Relaxed structures: La3InO

One point defect at a time was put into La3InO: O vacancy; La vacancy. The perfect cell has 40 atoms. Its lattice was held, and the atoms relaxed.

A neutral O vacancy in La3InO (Pm-3m), 40-atom cell, relaxed in r2SCAN:
{"group": "Pm-3m", "cell": {"a": 10.171}, "sites": [["In", "8g", 0.2501, 0.2501, 0.2501], ["La", "6e", 0, 0, 0.2522], ["La", "6f", 0.2501, 0.5, 0.5], ["La", "12h", 0, 0.2501, 0.5], ["O", "1b", 0.5, 0.5, 0.5], ["O", "3c", 0, 0.5, 0.5], ["O", "3d", 0, 0, 0.5]]}

A neutral O vacancy in La3InO (Pm-3m), 40-atom cell, relaxed in PBEsol:
{"group": "Pm-3m", "cell": {"a": 10.025}, "sites": [["In", "8g", 0.2501, 0.2501, 0.2501], ["La", "6e", 0, 0, 0.2516], ["La", "6f", 0.25, 0.5, 0.5], ["La", "12h", 0, 0.2501, 0.5], ["O", "1b", 0.5, 0.5, 0.5], ["O", "3c", 0, 0.5, 0.5], ["O", "3d", 0, 0, 0.5]]}

A neutral La vacancy in La3InO (Pm-3m), 40-atom cell, relaxed in r2SCAN:
{"group": "P4/mmm", "cell": {"a": 10.171, "c": 10.171}, "sites": [["In", "4j", 0.2554, 0.2554, 0], ["In", "4k", 0.247, 0.247, 0.5], ["La", "1b", 0, 0, 0.5], ["La", "1c", 0.5, 0.5, 0], ["La", "1d", 0.5, 0.5, 0.5], ["La", "2e", 0, 0.5, 0.5], ["La", "2f", 0, 0.5, 0], ["La", "8s", 0, 0.2441, 0.238], ["La", "8t", 0.2481, 0.5, 0.2509], ["O", "2g", 0, 0, 0.2523], ["O", "2h", 0.5, 0.5, 0.2496], ["O", "4i", 0, 0.5, 0.2503]]}

A neutral La vacancy in La3InO (Pm-3m), 40-atom cell, relaxed in PBEsol:
{"group": "P4/mmm", "cell": {"a": 10.025, "c": 10.025}, "sites": [["In", "4j", 0.2555, 0.2555, 0], ["In", "4k", 0.2465, 0.2465, 0.5], ["La", "1b", 0, 0, 0.5], ["La", "1c", 0.5, 0.5, 0], ["La", "1d", 0.5, 0.5, 0.5], ["La", "2e", 0, 0.5, 0.5], ["La", "2f", 0, 0.5, 0], ["La", "8s", 0, 0.2442, 0.2388], ["La", "8t", 0.2484, 0.5, 0.2516], ["O", "2g", 0, 0, 0.2496], ["O", "2h", 0.5, 0.5, 0.2497], ["O", "4i", 0, 0.5, 0.2501]]}
